Crystal record: MgHgZn2Te4 (Aem2)

This crystal was modelled from MgCdZn2Te4 (I-42m) by replacing Cd by Hg, then rearranging the Zn and Hg atoms into a pattern of space group Aem2.

How was it computed?
We optimised the atoms and lattice with plane-wave HSE06 in VASP, keeping the symmetry. For comparison we relaxed it with r2SCAN (VASP).

Computing times, on virtual CPUs of a shared AMD EPYC server
Method | k-points | One run
HSE06 (VASP) | 2×2×2 | 6 min on 16 CPUs
r2SCAN (VASP) | 4×4×3 | 3.4 min on 12 CPUs
r2SCAN-L (VASP) | 4×4×3 | 7 min on 6 CPUs
PBE0 (VASP) | 2×2×2 | 3.6 min on 16 CPUs
One run is the wall time to compute the 16-atom cell from scratch, at fixed geometry with those k-points, plus any analysis of its bands, orbitals and charges, which differs between methods. Semilocal runs correct the energies, forces and stresses of HSE06 (VASP) for a coarse k-mesh, and a single run's time leaves them out.

Spin-orbit coupling is left out of the properties listed below, though the crystal holds Hg and Te. The HSE06 k-mesh is coarse, which can put its gap about 0.05 eV off.

Where are the atoms?
The crystal is orthorhombic (Aem2). Its primitive cell in POSCAR format:
MgHgZn2Te4
1.0
3.1683 3.166 -6.3029
-3.1683 -3.166 -6.3029
-6.3377 6.3422 0
Mg Zn Hg Te
2 4 2 8
Direct
0.9999 0.9999 0.9938
0.4999 0.4999 0.5062
0.0002 0.5002 0.75
0.5002 0.0002 0.75
0.5002 0.5002 0.9909
0.0002 0.0002 0.5091
0.4993 0.9993 0.25
0.9993 0.4993 0.25
0.8684 0.8684 0.7426
0.3858 0.3858 0.2405
0.8655 0.3819 0.988
0.3655 0.8819 0.512
0.3684 0.3684 0.7574
0.8858 0.8858 0.2595
0.3819 0.8655 0.988
0.8819 0.3655 0.512

What is known of its stability?
At 0 K, the machine-learned potential PET-OMAD-S+D3(BJ) finds no imaginary vibration at the zone centre. In HSE06 another ordering, of space group C2, lies 3 meV/atom lower.

What does the calculation predict?
Method | Band gap (eV) | Formation energy (eV/atom) | Volume per atom (Å³)
HSE06 | 1.65 | −0.623 | 31.64
r2SCAN | 1.25 | −0.582 | 31.44

In HSE06 the gap is direct in this ordered cell; the valence edge is mainly Te p; the conduction edge is mainly Te s, Hg s and Zn s. PBE0 typically makes a semiconductor's gap 0.5 eV too wide. The hybrid PBE0 in the program VASP disagrees on the band gap, giving 2.31 eV. Local-orbital LDA in the program GPAW disagrees on the band gap, giving 0.61 eV.